Relaxed structures: ScInN2

One point defect at a time was put into ScInN2: N vacancy; Sc vacancy; In vacancy. The perfect cell has 28 atoms. Its lattice was held, and the atoms relaxed.

A neutral N vacancy in ScInN2 (R-3m), 28-atom cell, spin-polarized, relaxed in PBEsol (VASP):
{"group": "R3", "cell": {"a": 8.604, "c": 15.569}, "sites": [["In", "3a", 0, 0, 0.6412], ["In", "9b", 0.046, 0.2305, 0.3126], ["In", "9b", 0.1443, 0.7165, 0.6426], ["N", "3a", 0, 0, 0.8895], ["N", "9b", 0.0454, 0.2357, 0.5535], ["N", "9b", 0.048, 0.2383, 0.0631], ["N", "9b", 0.1426, 0.7131, 0.3967], ["N", "9b", 0.1433, 0.7146, 0.8866], ["Sc", "3a", 0, 0, 0.1408], ["Sc", "9b", 0.0438, 0.2371, 0.8095], ["Sc", "9b", 0.1314, 0.7173, 0.1459]]}

A neutral Sc vacancy in ScInN2 (R-3m), 28-atom cell, spin-polarized, relaxed in PBEsol (VASP):
{"group": "R-3", "cell": {"a": 8.604, "c": 15.569}, "sites": [["In", "3b", 0, 0, 0.5], ["In", "18f", 0.0499, 0.2325, 0.1604], ["N", "6c", 0, 0, 0.2532], ["N", "18f", 0.0446, 0.2356, 0.411], ["N", "18f", 0.051, 0.2572, 0.9157], ["Sc", "18f", 0.0503, 0.2429, 0.6672]]}

A neutral In vacancy in ScInN2 (R-3m), 28-atom cell, spin-polarized, relaxed in PBEsol (VASP):
{"group": "R-3", "cell": {"a": 8.604, "c": 15.569}, "sites": [["In", "18f", 0.0521, 0.2459, 0.1675], ["N", "6c", 0, 0, 0.2555], ["N", "18f", 0.0454, 0.2357, 0.9201], ["N", "18f", 0.0512, 0.2521, 0.4076], ["Sc", "3a", 0, 0, 0], ["Sc", "18f", 0.0484, 0.2324, 0.6613]]}
